Computed properties of AuGaCl4 (C2/m)

This crystal was built from CuInCl4 (C2/m; itself made from MgCl2 by substitution) by replacing In by Ga, then replacing Cu by Au.

The geometry is from PBE+D3(BJ) (VASP, 520 eV cutoff) under symmetry constraints. Single-point runs followed with r2SCAN+D3(BJ) (GPAW). Values from the machine-learned potential MACE-MPA-0+D3(BJ) follow a separate relaxation.

Computing times, on virtual CPUs of a shared server
Method | k-points | One run
PBE+D3(BJ) (VASP) | 8×8×4 | not given
r2SCAN+D3(BJ) (GPAW) | 8×8×4 | 8.5 min on 4 CPUs
MACE-MPA-0+D3(BJ) | n/a | under 1 s on 1 CPU
One run is the wall time to compute the 6-atom cell from scratch, at fixed geometry with those k-points, plus any analysis of its bands, orbitals and charges, which differs between methods.

A machine-learned potential finds that this structure, once disturbed, distorts and gains at least 119 meV per atom.

The crystal is monoclinic (C2/m). Its primitive cell in JSON:
{"lattice_angstrom": [[5.8421, -1.7802, -0.2132], [5.8421, 1.7802, -0.2132], [-1.2309, 0.0, 6.8524]], "species": ["Cl", "Cl", "Cl", "Cl", "Au", "Ga"], "fractional": [[0.3864, 0.3864, 0.1774], [0.1233, 0.1233, 0.4173], [0.8767, 0.8767, 0.5827], [0.6136, 0.6136, 0.8226], [0.0, 0.0, 0.0], [0.5, 0.5, 0.5]]}

Method | Band gap (eV) | Formation energy (eV/atom) | Volume per atom (Å³) | Harmonic-mean electron mass (m_e)
PBE+D3(BJ) | 0.99 | −0.689 | 23.60 | 0.437
MACE-MPA-0+D3(BJ) | n/a | −0.798 | 25.22 | n/a
r2SCAN+D3(BJ) | 1.33 | n/a | n/a | n/a

In PBE+D3(BJ) the gap is indirect; the valence edge is mainly Au d and Cl p.

At 0 K, MACE-MPA-0+D3(BJ) finds it unstable, with imaginary vibration at the zone centre (down to 36i cm⁻¹).